Relaxed structures: Mg4SiGe

In Mg4SiGe, every Si atom was replaced by C or Sn. Each began in the structure of Mg4SiGe, and the atoms and the lattice relaxed within its symmetry.

Mg4SiGe (P4/mmm), relaxed in revPBE (GPAW):
{"group": "P4/mmm", "cell": {"a": 4.553, "c": 6.422}, "sites": [["Ge", "1a", 0, 0, 0], ["Mg", "4i", 0, 0.5, 0.2516], ["Si", "1d", 0.5, 0.5, 0.5]]}

Mg4SiGe (P4/mmm), relaxed in PBE (SIESTA):
{"group": "P4/mmm", "cell": {"a": 4.547, "c": 6.412}, "sites": [["Ge", "1a", 0, 0, 0], ["Mg", "4i", 0, 0.5, 0.2514], ["Si", "1d", 0.5, 0.5, 0.5]]}

Mg4CGe (P4/mmm), unstable to distortion according to a learned potential, relaxed in PBE (SIESTA):
{"group": "P4/mmm", "cell": {"a": 4.225, "c": 6.102}, "sites": [["C", "1d", 0.5, 0.5, 0.5], ["Ge", "1a", 0, 0, 0], ["Mg", "4i", 0, 0.5, 0.2713]]}

Mg4SnGe (P4/mmm), relaxed in revPBE (GPAW):
{"group": "P4/mmm", "cell": {"a": 4.71, "c": 6.67}, "sites": [["Ge", "1a", 0, 0, 0], ["Mg", "4i", 0, 0.5, 0.2401], ["Sn", "1d", 0.5, 0.5, 0.5]]}

Mg4SnGe (P4/mmm), relaxed in r2SCAN (VASP):
{"group": "P4/mmm", "cell": {"a": 4.641, "c": 6.585}, "sites": [["Ge", "1a", 0, 0, 0], ["Mg", "4i", 0, 0.5, 0.2398], ["Sn", "1d", 0.5, 0.5, 0.5]]}

Mg4SnGe (P4/mmm), relaxed in PBE (SIESTA):
{"group": "P4/mmm", "cell": {"a": 4.697, "c": 6.642}, "sites": [["Ge", "1a", 0, 0, 0], ["Mg", "4i", 0, 0.5, 0.2407], ["Sn", "1d", 0.5, 0.5, 0.5]]}
